Relaxed structures: K2CuSb

Biaxial strain was applied to K2CuSb in the (001) plane. Positive strain is tensile. Indices refer to the conventional cell of the ordered crystal (Cmcm). The atoms and the rest of the lattice relaxed, so that the only stress is the imposed one.

K2CuSb (Cmcm), relaxed in PBE (VASP):
{"group": "Cmcm", "cell": {"a": 10.656, "b": 7.954, "c": 6.317}, "sites": [["Cu", "4a", 0, 0, 0], ["K", "8g", 0.1686, 0.3425, 0.75], ["Sb", "4c", 0, 0.2484, 0.25]]}

K2CuSb (Cmcm), -2% biaxial strain in the (001) plane, relaxed in r2SCAN (VASP):
{"group": "Cmcm", "cell": {"a": 10.338, "b": 7.738, "c": 6.364}, "sites": [["Cu", "4a", 0, 0, 0], ["K", "8g", 0.167, 0.3405, 0.75], ["Sb", "4c", 0, 0.2481, 0.25]]}

K2CuSb (Cmcm), -2% biaxial strain in the (001) plane, relaxed in PBE (VASP):
{"group": "Cmcm", "cell": {"a": 10.443, "b": 7.794, "c": 6.44}, "sites": [["Cu", "4a", 0, 0, 0], ["K", "8g", 0.1685, 0.3409, 0.25], ["Sb", "4c", 0, 0.2491, 0.75]]}

K2CuSb (Cmcm), -1% biaxial strain in the (001) plane, relaxed in r2SCAN (VASP):
{"group": "Cmcm", "cell": {"a": 10.443, "b": 7.817, "c": 6.301}, "sites": [["Cu", "4a", 0, 0, 0], ["K", "8g", 0.1673, 0.3419, 0.75], ["Sb", "4c", 0, 0.2478, 0.25]]}

K2CuSb (Cmcm), -1% biaxial strain in the (001) plane, relaxed in PBE (VASP):
{"group": "Cmcm", "cell": {"a": 10.549, "b": 7.874, "c": 6.376}, "sites": [["Cu", "4a", 0, 0, 0], ["K", "8g", 0.1686, 0.3418, 0.25], ["Sb", "4c", 0, 0.2489, 0.75]]}

K2CuSb (Cmcm), +1% biaxial strain in the (001) plane, relaxed in r2SCAN (VASP):
{"group": "Cmcm", "cell": {"a": 10.654, "b": 7.975, "c": 6.186}, "sites": [["Cu", "4a", 0, 0, 0], ["K", "8g", 0.1676, 0.344, 0.75], ["Sb", "4c", 0, 0.2469, 0.25]]}

K2CuSb (Cmcm), +1% biaxial strain in the (001) plane, relaxed in PBE (VASP):
{"group": "Cmcm", "cell": {"a": 10.763, "b": 8.033, "c": 6.262}, "sites": [["Cu", "4a", 0, 0, 0], ["K", "8g", 0.1684, 0.3429, 0.25], ["Sb", "4c", 0, 0.2478, 0.75]]}

K2CuSb (Cmcm), +2% biaxial strain in the (001) plane, relaxed in r2SCAN (VASP):
{"group": "Cmcm", "cell": {"a": 10.76, "b": 8.054, "c": 6.132}, "sites": [["Cu", "4a", 0, 0, 0], ["K", "8g", 0.1675, 0.3446, 0.75], ["Sb", "4c", 0, 0.2463, 0.25]]}

K2CuSb (Cmcm), +2% biaxial strain in the (001) plane, relaxed in PBE (VASP):
{"group": "Cmcm", "cell": {"a": 10.869, "b": 8.112, "c": 6.208}, "sites": [["Cu", "4a", 0, 0, 0], ["K", "8g", 0.1682, 0.3431, 0.25], ["Sb", "4c", 0, 0.2472, 0.75]]}

K2CuSb (Cmcm), +2% biaxial strain in the (001) plane, other dimensions held, relaxed in r2SCAN (VASP):
{"group": "Cmcm", "cell": {"a": 10.76, "b": 8.054, "c": 6.242}, "sites": [["Cu", "4a", 0, 0, 0], ["K", "8g", 0.1669, 0.3429, 0.75], ["Sb", "4c", 0, 0.2442, 0.25]]}

K2CuSb (Cmcm), +2% biaxial strain in the (001) plane, other dimensions held, relaxed in PBE (VASP):
{"group": "Cmcm", "cell": {"a": 10.869, "b": 8.112, "c": 6.317}, "sites": [["Cu", "4a", 0, 0, 0], ["K", "8g", 0.1679, 0.3418, 0.25], ["Sb", "4c", 0, 0.2451, 0.75]]}
